Relaxed structures: Ti2HgI2Br2

In Ti2HgI2Br2, every Ti atom was replaced by Zr or Hf. Each began in the structure of Ti2HgI2Br2, and the atoms and the lattice relaxed within its symmetry.

Ti2HgI2Br2 (C2/m), relaxed in LDA (VASP):
{"group": "C2/m", "cell": {"a": 17.476, "b": 3.477, "c": 6.139, "beta": 95.93}, "sites": [["Br", "4i", 0.1727, 0.5, 0.0611], ["Hg", "2a", 0, 0, 0], ["I", "4i", 0.1319, 0, 0.5487], ["Ti", "4i", 0.2472, 0.5, 0.6932]]}

Ti2HgI2Br2 (C2/m), relaxed in HISS (our DFT code):
{"group": "C2/m", "cell": {"a": 20.101, "b": 3.569, "c": 6.325, "beta": 96.75}, "sites": [["Br", "4i", 0.182, 0.5, 0.0655], ["Hg", "2a", 0, 0, 0], ["I", "4i", 0.1478, 0, 0.5537], ["Ti", "4i", 0.2495, 0.5, 0.6851]]}

Ti2HgI2Br2 (C2/m), relaxed in HSE06 (our DFT code) (doubtful: it relaxed to a cell whose proportions differ from the given one's by over 8%):
{"group": "C2/m", "cell": {"a": 21.074, "b": 3.57, "c": 6.327, "beta": 95.82}, "sites": [["Br", "4i", 0.185, 0.5, 0.0676], ["Hg", "2a", 0, 0, 0], ["I", "4i", 0.1522, 0, 0.558], ["Ti", "4i", 0.2491, 0.5, 0.6868]]}

Zr2HgI2Br2 (C2/m), relaxed in PBEsol (our DFT code):
{"group": "C2/m", "cell": {"a": 19.07, "b": 3.566, "c": 6.498, "beta": 95.99}, "sites": [["Br", "4i", 0.1712, 0.5, 0.0523], ["Hg", "2a", 0, 0, 0], ["I", "4i", 0.1341, 0, 0.5413], ["Zr", "4i", 0.2471, 0.5, 0.6977]]}

Zr2HgI2Br2 (C2/m), relaxed in HISS (our DFT code):
{"group": "C2/m", "cell": {"a": 20.627, "b": 3.614, "c": 6.597, "beta": 95.25}, "sites": [["Br", "4i", 0.1785, 0.5, 0.0571], ["Hg", "2a", 0, 0, 0], ["I", "4i", 0.1426, 0, 0.551], ["Zr", "4i", 0.248, 0.5, 0.6925]]}

Zr2HgI2Br2 (C2/m), relaxed in HSE06 (our DFT code) (doubtful: it relaxed to a cell whose proportions differ from the given one's by over 8%):
{"group": "C2/m", "cell": {"a": 21.556, "b": 3.621, "c": 6.603, "beta": 94.93}, "sites": [["Br", "4i", 0.1811, 0.5, 0.0586], ["Hg", "2a", 0, 0, 0], ["I", "4i", 0.1474, 0, 0.5526], ["Zr", "4i", 0.248, 0.5, 0.6933]]}

Zr2HgI2Br2 (C2/m), relaxed in LDA (SIESTA) (doubtful: it relaxed to a cell whose proportions differ from the given one's by over 8%):
{"group": "C2/m", "cell": {"a": 17.49, "b": 3.538, "c": 6.392, "beta": 98.65}, "sites": [["Br", "4i", 0.1639, 0.5, 0.0408], ["Hg", "2a", 0, 0, 0], ["I", "4i", 0.1211, 0, 0.5219], ["Zr", "4i", 0.2463, 0.5, 0.6987]]}

Hf2HgI2Br2 (C2/m), relaxed in PBEsol (our DFT code):
{"group": "C2/m", "cell": {"a": 19.116, "b": 3.515, "c": 6.417, "beta": 95.43}, "sites": [["Br", "4i", 0.1724, 0.5, 0.053], ["Hf", "4i", 0.247, 0.5, 0.6936], ["Hg", "2a", 0, 0, 0], ["I", "4i", 0.133, 0, 0.5439]]}

Hf2HgI2Br2 (C2/m), relaxed in LDA (VASP):
{"group": "C2/m", "cell": {"a": 17.964, "b": 3.484, "c": 6.336, "beta": 95.48}, "sites": [["Br", "4i", 0.1684, 0.5, 0.0532], ["Hf", "4i", 0.2465, 0.5, 0.6947], ["Hg", "2a", 0, 0, 0], ["I", "4i", 0.1262, 0, 0.5419]]}

Hf2HgI2Br2 (C2/m), relaxed in HISS (our DFT code):
{"group": "C2/m", "cell": {"a": 20.649, "b": 3.559, "c": 6.523, "beta": 95.46}, "sites": [["Br", "4i", 0.1791, 0.5, 0.0543], ["Hf", "4i", 0.2478, 0.5, 0.6888], ["Hg", "2a", 0, 0, 0], ["I", "4i", 0.1409, 0, 0.5489]]}

Hf2HgI2Br2 (C2/m), relaxed in HSE06 (our DFT code) (doubtful: it relaxed to a cell whose proportions differ from the given one's by over 8%):
{"group": "C2/m", "cell": {"a": 21.61, "b": 3.57, "c": 6.531, "beta": 95.16}, "sites": [["Br", "4i", 0.1818, 0.5, 0.0557], ["Hf", "4i", 0.2478, 0.5, 0.6896], ["Hg", "2a", 0, 0, 0], ["I", "4i", 0.1458, 0, 0.5504]]}

Hf2HgI2Br2 (C2/m), held on the lattice of Ti2HgI2Br2, relaxed in r2SCAN (our DFT code):
{"group": "C2/m", "cell": {"a": 19.12, "b": 3.599, "c": 6.352, "beta": 96.35}, "sites": [["Br", "4i", 0.1721, 0.5, 0.0504], ["Hf", "4i", 0.2471, 0.5, 0.6918], ["Hg", "2a", 0, 0, 0], ["I", "4i", 0.1308, 0, 0.5409]]}

Hf2HgI2Br2 (C2/m), held on the lattice of Ti2HgI2Br2, relaxed in PBEsol (our DFT code):
{"group": "C2/m", "cell": {"a": 18.603, "b": 3.512, "c": 6.222, "beta": 95.84}, "sites": [["Br", "4i", 0.1685, 0.5, 0.0509], ["Hf", "4i", 0.2467, 0.5, 0.6966], ["Hg", "2a", 0, 0, 0], ["I", "4i", 0.1288, 0, 0.5401]]}

Hf2HgI2Br2 (C2/m), held on the lattice of Ti2HgI2Br2, relaxed in HISS (our DFT code):
{"group": "C2/m", "cell": {"a": 20.175, "b": 3.569, "c": 6.324, "beta": 96.49}, "sites": [["Br", "4i", 0.1759, 0.5, 0.0483], ["Hf", "4i", 0.2474, 0.5, 0.6919], ["Hg", "2a", 0, 0, 0], ["I", "4i", 0.1375, 0, 0.5401]]}

Hf2HgI2Br2 (C2/m), held on the lattice of Ti2HgI2Br2, relaxed in HSE06 (our DFT code) (doubtful: it relaxed to a cell whose proportions differ from the given one's by over 8%):
{"group": "C2/m", "cell": {"a": 21.148, "b": 3.57, "c": 6.328, "beta": 96.43}, "sites": [["Br", "4i", 0.1786, 0.5, 0.0485], ["Hf", "4i", 0.2475, 0.5, 0.6928], ["Hg", "2a", 0, 0, 0], ["I", "4i", 0.1426, 0, 0.5402]]}

Hf2HgI2Br2 (C2/m), held on the lattice of Ti2HgI2Br2, relaxed in LDA (SIESTA) (doubtful: it relaxed to a cell whose proportions differ from the given one's by over 8%):
{"group": "C2/m", "cell": {"a": 16.896, "b": 3.486, "c": 6.11, "beta": 96.71}, "sites": [["Br", "4i", 0.1621, 0.5, 0.0485], ["Hf", "4i", 0.2458, 0.5, 0.6966], ["Hg", "2a", 0, 0, 0], ["I", "4i", 0.1156, 0, 0.5326]]}
